Relaxed structures: LiHgBr3

Biaxial strain was applied to LiHgBr3 in the (001) plane. Positive strain is tensile. Indices refer to the conventional cell of the ordered crystal (C2/m). The atoms and the rest of the lattice relaxed, so that the only stress is the imposed one.

LiHgBr3 (C2/m), relaxed in PBEsol+D3(BJ) (SIESTA):
{"group": "C2/m", "cell": {"a": 12.712, "b": 3.88, "c": 10.606, "beta": 91.75}, "sites": [["Br", "4i", 0.1387, 0, 0.9534], ["Br", "4i", 0.1398, 0.5, 0.5808], ["Br", "4i", 0.1405, 0.5, 0.246], ["Hg", "4i", 0.059, 0.5, 0.8129], ["Li", "4i", 0.1533, 0, 0.4086]]}

LiHgBr3 (C2/m), -1% biaxial strain in the (001) plane, relaxed in r2SCAN+D3(BJ) (our DFT code):
{"group": "C2/m", "cell": {"a": 13.268, "b": 3.926, "c": 10.962, "beta": 91.42}, "sites": [["Br", "4i", 0.129, 0.5, 0.2523], ["Br", "4i", 0.1376, 0, 0.939], ["Br", "4i", 0.1455, 0.5, 0.5817], ["Hg", "4i", 0.0606, 0.5, 0.8061], ["Li", "4i", 0.159, 0, 0.4099]]}

LiHgBr3 (C2/m), -1% biaxial strain in the (001) plane, relaxed in rVV10 (our DFT code):
{"group": "C2/m", "cell": {"a": 13.232, "b": 3.969, "c": 10.997, "beta": 91.85}, "sites": [["Br", "4i", 0.1345, 0.5, 0.2489], ["Br", "4i", 0.1389, 0, 0.946], ["Br", "4i", 0.1425, 0.5, 0.5778], ["Hg", "4i", 0.0614, 0.5, 0.807], ["Li", "4i", 0.1604, 0, 0.4059]]}

LiHgBr3 (C2/m), -1% biaxial strain in the (001) plane, relaxed in HSE06+D3(BJ) (our DFT code):
{"group": "C2/m", "cell": {"a": 13.027, "b": 3.892, "c": 10.837, "beta": 91.95}, "sites": [["Br", "4i", 0.1312, 0.5, 0.2511], ["Br", "4i", 0.1376, 0, 0.9404], ["Br", "4i", 0.1434, 0.5, 0.5788], ["Hg", "4i", 0.0625, 0.5, 0.804], ["Li", "4i", 0.1594, 0, 0.4077]]}

LiHgBr3 (C2/m), -1% biaxial strain in the (001) plane, relaxed in PBEsol+D3(BJ) (SIESTA):
{"group": "C2/m", "cell": {"a": 12.589, "b": 3.84, "c": 10.693, "beta": 91.34}, "sites": [["Br", "4i", 0.1387, 0, 0.9543], ["Br", "4i", 0.139, 0.5, 0.5815], ["Br", "4i", 0.1419, 0.5, 0.248], ["Hg", "4i", 0.0584, 0.5, 0.8133], ["Li", "4i", 0.1521, 0, 0.4105]]}

LiHgBr3 (C2/m), -0.5% biaxial strain in the (001) plane, relaxed in r2SCAN+D3(BJ) (our DFT code):
{"group": "C2/m", "cell": {"a": 13.335, "b": 3.945, "c": 10.921, "beta": 91.57}, "sites": [["Br", "4i", 0.1282, 0.5, 0.2515], ["Br", "4i", 0.1375, 0, 0.9386], ["Br", "4i", 0.1461, 0.5, 0.5816], ["Hg", "4i", 0.0609, 0.5, 0.806], ["Li", "4i", 0.1592, 0, 0.4091]]}

LiHgBr3 (C2/m), -0.5% biaxial strain in the (001) plane, relaxed in rVV10 (our DFT code):
{"group": "C2/m", "cell": {"a": 13.299, "b": 3.989, "c": 10.953, "beta": 92.0}, "sites": [["Br", "4i", 0.1337, 0.5, 0.248], ["Br", "4i", 0.1389, 0, 0.9456], ["Br", "4i", 0.1431, 0.5, 0.5777], ["Hg", "4i", 0.0616, 0.5, 0.807], ["Li", "4i", 0.1608, 0, 0.405]]}

LiHgBr3 (C2/m), -0.5% biaxial strain in the (001) plane, relaxed in HSE06+D3(BJ) (our DFT code):
{"group": "C2/m", "cell": {"a": 13.093, "b": 3.912, "c": 10.797, "beta": 92.1}, "sites": [["Br", "4i", 0.1304, 0.5, 0.2503], ["Br", "4i", 0.1375, 0, 0.94], ["Br", "4i", 0.144, 0.5, 0.5788], ["Hg", "4i", 0.0627, 0.5, 0.804], ["Li", "4i", 0.1597, 0, 0.4068]]}

LiHgBr3 (C2/m), -0.5% biaxial strain in the (001) plane, relaxed in PBEsol+D3(BJ) (SIESTA):
{"group": "C2/m", "cell": {"a": 12.652, "b": 3.859, "c": 10.65, "beta": 91.54}, "sites": [["Br", "4i", 0.1387, 0, 0.9539], ["Br", "4i", 0.1394, 0.5, 0.5812], ["Br", "4i", 0.1412, 0.5, 0.2471], ["Hg", "4i", 0.0586, 0.5, 0.8132], ["Li", "4i", 0.1528, 0, 0.4097]]}

LiHgBr3 (C2/m), +0.5% biaxial strain in the (001) plane, relaxed in r2SCAN+D3(BJ) (our DFT code):
{"group": "C2/m", "cell": {"a": 13.468, "b": 3.985, "c": 10.845, "beta": 91.84}, "sites": [["Br", "4i", 0.1264, 0.5, 0.25], ["Br", "4i", 0.1375, 0, 0.9376], ["Br", "4i", 0.1475, 0.5, 0.5816], ["Hg", "4i", 0.0616, 0.5, 0.8059], ["Li", "4i", 0.1597, 0, 0.4074]]}

LiHgBr3 (C2/m), +0.5% biaxial strain in the (001) plane, relaxed in rVV10 (our DFT code):
{"group": "C2/m", "cell": {"a": 13.432, "b": 4.029, "c": 10.868, "beta": 92.32}, "sites": [["Br", "4i", 0.1321, 0.5, 0.2462], ["Br", "4i", 0.1389, 0, 0.9447], ["Br", "4i", 0.1443, 0.5, 0.5774], ["Hg", "4i", 0.0621, 0.5, 0.8069], ["Li", "4i", 0.1614, 0, 0.403]]}

LiHgBr3 (C2/m), +0.5% biaxial strain in the (001) plane, relaxed in HSE06+D3(BJ) (our DFT code):
{"group": "C2/m", "cell": {"a": 13.224, "b": 3.951, "c": 10.721, "beta": 92.41}, "sites": [["Br", "4i", 0.1287, 0.5, 0.2487], ["Br", "4i", 0.1375, 0, 0.939], ["Br", "4i", 0.1453, 0.5, 0.5787], ["Hg", "4i", 0.0632, 0.5, 0.804], ["Li", "4i", 0.1603, 0, 0.4051]]}

LiHgBr3 (C2/m), +0.5% biaxial strain in the (001) plane, relaxed in PBEsol+D3(BJ) (SIESTA):
{"group": "C2/m", "cell": {"a": 12.779, "b": 3.898, "c": 10.567, "beta": 91.87}, "sites": [["Br", "4i", 0.1384, 0, 0.9526], ["Br", "4i", 0.1399, 0.5, 0.2453], ["Br", "4i", 0.1403, 0.5, 0.5805], ["Hg", "4i", 0.0589, 0.5, 0.8128], ["Li", "4i", 0.154, 0, 0.4081]]}

LiHgBr3 (C2/m), +1% biaxial strain in the (001) plane, relaxed in r2SCAN+D3(BJ) (our DFT code):
{"group": "C2/m", "cell": {"a": 13.535, "b": 4.005, "c": 10.808, "beta": 91.99}, "sites": [["Br", "4i", 0.1255, 0.5, 0.2493], ["Br", "4i", 0.1374, 0, 0.9371], ["Br", "4i", 0.1482, 0.5, 0.5816], ["Hg", "4i", 0.062, 0.5, 0.8058], ["Li", "4i", 0.16, 0, 0.4065]]}

LiHgBr3 (C2/m), +1% biaxial strain in the (001) plane, relaxed in rVV10 (our DFT code):
{"group": "C2/m", "cell": {"a": 13.499, "b": 4.049, "c": 10.828, "beta": 92.48}, "sites": [["Br", "4i", 0.1313, 0.5, 0.2453], ["Br", "4i", 0.1389, 0, 0.9442], ["Br", "4i", 0.145, 0.5, 0.5774], ["Hg", "4i", 0.0624, 0.5, 0.8068], ["Li", "4i", 0.1617, 0, 0.402]]}

LiHgBr3 (C2/m), +1% biaxial strain in the (001) plane, relaxed in HSE06+D3(BJ) (our DFT code):
{"group": "C2/m", "cell": {"a": 13.29, "b": 3.971, "c": 10.684, "beta": 92.56}, "sites": [["Br", "4i", 0.1278, 0.5, 0.248], ["Br", "4i", 0.1375, 0, 0.9386], ["Br", "4i", 0.146, 0.5, 0.5787], ["Hg", "4i", 0.0635, 0.5, 0.8041], ["Li", "4i", 0.1605, 0, 0.4043]]}

LiHgBr3 (C2/m), +1% biaxial strain in the (001) plane, relaxed in PBEsol+D3(BJ) (SIESTA):
{"group": "C2/m", "cell": {"a": 12.842, "b": 3.918, "c": 10.524, "beta": 92.04}, "sites": [["Br", "4i", 0.1384, 0, 0.9517], ["Br", "4i", 0.1394, 0.5, 0.2442], ["Br", "4i", 0.1407, 0.5, 0.5801], ["Hg", "4i", 0.0589, 0.5, 0.8125], ["Li", "4i", 0.1546, 0, 0.4072]]}

LiHgBr3 (C2/m), +1% biaxial strain in the (001) plane, other dimensions held, relaxed in r2SCAN+D3(BJ) (our DFT code):
{"group": "C2/m", "cell": {"a": 13.536, "b": 4.005, "c": 10.881, "beta": 91.74}, "sites": [["Br", "4i", 0.1252, 0.5, 0.2505], ["Br", "4i", 0.1371, 0, 0.9356], ["Br", "4i", 0.1484, 0.5, 0.5816], ["Hg", "4i", 0.0621, 0.5, 0.805], ["Li", "4i", 0.1598, 0, 0.407]]}

LiHgBr3 (C2/m), +1% biaxial strain in the (001) plane, other dimensions held, relaxed in rVV10 (our DFT code):
{"group": "C2/m", "cell": {"a": 13.499, "b": 4.049, "c": 10.91, "beta": 92.18}, "sites": [["Br", "4i", 0.1307, 0.5, 0.2467], ["Br", "4i", 0.1387, 0, 0.943], ["Br", "4i", 0.1454, 0.5, 0.5777], ["Hg", "4i", 0.0627, 0.5, 0.8063], ["Li", "4i", 0.1614, 0, 0.4025]]}

LiHgBr3 (C2/m), +1% biaxial strain in the (001) plane, other dimensions held, relaxed in HSE06+D3(BJ) (our DFT code):
{"group": "C2/m", "cell": {"a": 13.29, "b": 3.971, "c": 10.759, "beta": 92.28}, "sites": [["Br", "4i", 0.1274, 0.5, 0.2492], ["Br", "4i", 0.1372, 0, 0.9372], ["Br", "4i", 0.1462, 0.5, 0.5788], ["Hg", "4i", 0.0637, 0.5, 0.8033], ["Li", "4i", 0.1603, 0, 0.4048]]}

LiHgBr3 (C2/m), +1% biaxial strain in the (001) plane, other dimensions held, relaxed in PBEsol+D3(BJ) (SIESTA):
{"group": "C2/m", "cell": {"a": 12.843, "b": 3.918, "c": 10.603, "beta": 91.68}, "sites": [["Br", "4i", 0.1382, 0, 0.9508], ["Br", "4i", 0.1384, 0.5, 0.2451], ["Br", "4i", 0.141, 0.5, 0.5803], ["Hg", "4i", 0.0597, 0.5, 0.8121], ["Li", "4i", 0.1542, 0, 0.4073]]}
